Relaxed structures: Sc4RuAg3

In Sc4RuAg3, every Sc atom was replaced by Mg or Hf. Each began in the structure of Sc4RuAg3, and the atoms and the lattice relaxed within its symmetry.

Sc4RuAg3 (P4/mmm), relaxed in PBEsol (VASP):
{"group": "P4/mmm", "cell": {"a": 3.272, "c": 13.78}, "sites": [["Ag", "1d", 0.5, 0.5, 0.5], ["Ag", "2h", 0.5, 0.5, 0.2426], ["Ru", "1c", 0.5, 0.5, 0], ["Sc", "2g", 0, 0, 0.1091], ["Sc", "2g", 0, 0, 0.3711]]}

Sc4RuAg3 (P4/mmm), relaxed in r2SCAN-L (VASP):
{"group": "P4/mmm", "cell": {"a": 3.308, "c": 13.996}, "sites": [["Ag", "1d", 0.5, 0.5, 0.5], ["Ag", "2h", 0.5, 0.5, 0.2427], ["Ru", "1c", 0.5, 0.5, 0], ["Sc", "2g", 0, 0, 0.1084], ["Sc", "2g", 0, 0, 0.3715]]}

Sc4RuAg3 (P4/mmm), relaxed in revTPSS (VASP):
{"group": "P4/mmm", "cell": {"a": 3.289, "c": 13.784}, "sites": [["Ag", "1d", 0.5, 0.5, 0.5], ["Ag", "2h", 0.5, 0.5, 0.242], ["Ru", "1c", 0.5, 0.5, 0], ["Sc", "2g", 0, 0, 0.1096], ["Sc", "2g", 0, 0, 0.371]]}

Sc4RuAg3 (P4/mmm), relaxed in vdW-DF2 (SIESTA):
{"group": "P4/mmm", "cell": {"a": 3.376, "c": 14.367}, "sites": [["Ag", "1d", 0.5, 0.5, 0.5], ["Ag", "2h", 0.5, 0.5, 0.2438], ["Ru", "1c", 0.5, 0.5, 0], ["Sc", "2g", 0, 0, 0.1077], ["Sc", "2g", 0, 0, 0.3716]]}

Mg4RuAg3 (P4/mmm), unstable to distortion according to a learned potential, relaxed in PBEsol (VASP):
{"group": "P4/mmm", "cell": {"a": 3.214, "c": 13.096}, "sites": [["Ag", "1d", 0.5, 0.5, 0.5], ["Ag", "2h", 0.5, 0.5, 0.2393], ["Mg", "2g", 0, 0, 0.1102], ["Mg", "2g", 0, 0, 0.3708], ["Ru", "1c", 0.5, 0.5, 0]]}

Mg4RuAg3 (P4/mmm), unstable to distortion according to a learned potential, relaxed in revTPSS (VASP):
{"group": "P4/mmm", "cell": {"a": 3.226, "c": 13.112}, "sites": [["Ag", "1d", 0.5, 0.5, 0.5], ["Ag", "2h", 0.5, 0.5, 0.2388], ["Mg", "2g", 0, 0, 0.1101], ["Mg", "2g", 0, 0, 0.3707], ["Ru", "1c", 0.5, 0.5, 0]]}

Hf4RuAg3 (P4/mmm), relaxed in PBEsol (VASP):
{"group": "P4/mmm", "cell": {"a": 3.149, "c": 14.781}, "sites": [["Ag", "1d", 0.5, 0.5, 0.5], ["Ag", "2h", 0.5, 0.5, 0.2405], ["Hf", "2g", 0, 0, 0.1096], ["Hf", "2g", 0, 0, 0.3691], ["Ru", "1c", 0.5, 0.5, 0]]}

Hf4RuAg3 (P4/mmm), relaxed in r2SCAN-L (VASP):
{"group": "P4/mmm", "cell": {"a": 3.192, "c": 14.92}, "sites": [["Ag", "1d", 0.5, 0.5, 0.5], ["Ag", "2h", 0.5, 0.5, 0.24], ["Hf", "2g", 0, 0, 0.1094], ["Hf", "2g", 0, 0, 0.3686], ["Ru", "1c", 0.5, 0.5, 0]]}

Hf4RuAg3 (P4/mmm), relaxed in revTPSS (VASP):
{"group": "P4/mmm", "cell": {"a": 3.162, "c": 14.712}, "sites": [["Ag", "1d", 0.5, 0.5, 0.5], ["Ag", "2h", 0.5, 0.5, 0.2403], ["Hf", "2g", 0, 0, 0.1102], ["Hf", "2g", 0, 0, 0.3692], ["Ru", "1c", 0.5, 0.5, 0]]}

Hf4RuAg3 (P4/mmm), relaxed in vdW-DF2 (SIESTA):
{"group": "P4/mmm", "cell": {"a": 3.21, "c": 15.887}, "sites": [["Ag", "1d", 0.5, 0.5, 0.5], ["Ag", "2h", 0.5, 0.5, 0.2397], ["Hf", "2g", 0, 0, 0.1062], ["Hf", "2g", 0, 0, 0.3691], ["Ru", "1c", 0.5, 0.5, 0]]}
